Crystal record: LaZr2NbO8 (I-4)

The starting structure is that of HfGeO4 (I4_1/a), with Hf replaced by equal parts of La and Nb and Ge replaced by Zr in one ordered arrangement.

How was it computed?
Structure relaxed by HSE06 in our DFT code. Relaxed separately: r2SCAN (our DFT code) and the machine-learned potential SevenNet-0+D3(BJ).

Computing times, on virtual CPUs of a shared AMD EPYC server
Method | k-points | One run
HSE06 (our DFT code) | 7×7×7 | 71 s on 8 CPUs
HSE06 (VASP) | 3×3×3 | not given
r2SCAN (our DFT code) | 7×7×7 | 1.9 min on 1 CPU
r2SCAN (our DFT code, second run) | 7×7×7 | 64 s on 1 CPU
mBEEF (VASP) | 7×7×7 | not given
r2SCANh (our DFT code) | 4×4×4 | 80 s on 2 CPUs
G0W0@r2SCAN (VASP) | 4×4×4 | not given
SevenNet-0+D3(BJ) | n/a | under 1 s on 1 CPU
One run is the wall time to compute the 12-atom cell from scratch, at fixed geometry with those k-points, plus any analysis of its bands, orbitals and charges, which differs between methods. Semilocal runs correct the energies, forces and stresses of HSE06 (VASP) for a coarse k-mesh, and a single run's time leaves them out.

Where are the atoms?
The crystal is tetragonal (I-4). Its primitive cell in POSCAR format:
LaZr2NbO8
1.0
-2.64 2.64 5.3466
2.64 -2.64 5.3466
2.64 2.64 -5.3466
O Zr Nb La
8 2 1 1
Direct
0.0209 0.6305 0.9391
0.8147 0.3935 0.0228
0.3707 0.7919 0.9772
0.6914 0.0818 0.0609
0.2081 0.1853 0.5788
0.3695 0.3086 0.3904
0.9182 0.9791 0.6096
0.6065 0.6293 0.4212
0 0 0
0.75 0.25 0.5
0.5 0.5 0
0.25 0.75 0.5

What does the calculation predict?
Property | Method and value
Band gap (eV) | HSE06 gives 5.14, r2SCAN gives 3.96
Formation energy (eV/atom) | HSE06 gives −3.336, r2SCAN gives −3.495, SevenNet-0+D3(BJ) gives −3.231
Volume per atom (Å³) | HSE06 gives 12.42, r2SCAN gives 12.52, SevenNet-0+D3(BJ) gives 12.58
Harmonic-mean electron mass (m_e) | r2SCAN gives 2.520
Highest TO phonon at Γ (cm⁻¹) | SevenNet-0+D3(BJ) gives 756

In HSE06 the gap is indirect.

What is known of its stability?
At 0 K, PBEsol in our DFT code finds it unstable against strain.